Trigonal Be3Mg5S6Se2 from first principles

This crystal was modelled from Cd3Zn5S6Se2 (P3m1; itself made from ZnS by substitution) by replacing Zn by Hg, then replacing Cd by Be, then replacing Hg by Mg.

Method
Structure relaxed by r2SCAN in our DFT code. Relaxed separately: the hybrid HSE06 (our DFT code) and PBEsol (our DFT code).

Computing times, on virtual CPUs of a shared AMD EPYC server
Method | k-points | One run
r2SCAN (our DFT code) | 10×10×1 | 71 s on 1 CPU
PBEsol (our DFT code) | 10×10×1 | 45 s on 1 CPU
HSE06 (our DFT code) | 10×10×1 | 91 s on 6 CPUs
M06-SX (VASP) | 4×4×1 | not given
One run is the wall time to compute the 16-atom cell from scratch, at fixed geometry with those k-points, plus any analysis of its bands, orbitals and charges, which differs between methods. Semilocal runs correct the energies, forces and stresses of M06-SX (VASP) for a coarse k-mesh, and a single run's time leaves them out.

The formation energy's elemental references include the S8 molecule.

Structure
Trigonal, P3m1 (No. 156), with a = 3.829 Å, c = 25.514 Å
S 1a (0, 0, 0.5994), 1c (2/3, 1/3, 0.9520), 1c (2/3, 1/3, 0.3602), 1b (1/3, 2/3, 0.8206), 1b (1/3, 2/3, 0.4930), 1a (0, 0, 0.0844)
Mg 1b (1/3, 2/3, 0.1215), 1a (0, 0, 0.9891), 1c (2/3, 1/3, 0.8568), 1c (2/3, 1/3, 0.2651), 1b (1/3, 2/3, 0.3971)
Se 1b (1/3, 2/3, 0.2211), 1c (2/3, 1/3, 0.7103)
Be 1b (1/3, 2/3, 0.7388), 1a (0, 0, 0.5177), 1c (2/3, 1/3, 0.6233)

Properties
Property | Method and value
Band gap (eV) | r2SCAN gives 3.17, HSE06 gives 3.58, PBEsol gives 2.43
Formation energy (eV/atom) | r2SCAN gives −1.348, HSE06 gives −1.281, PBEsol gives −1.147
Volume per atom (Å³) | r2SCAN gives 20.25, HSE06 gives 20.18, PBEsol gives 20.00
Bulk modulus (GPa) | PBEsol gives 64
Harmonic-mean electron mass (m_e) | r2SCAN gives 0.476
Harmonic-mean hole mass (m_e) | r2SCAN gives 0.63, PBEsol gives 0.57

In r2SCAN the valence edge is mainly Se p. AK13 in the program VASP disagrees on the harmonic-mean hole mass, giving 0.81 m_e.

Stability
At 0 K, r2SCAN finds no imaginary vibration at the zone centre.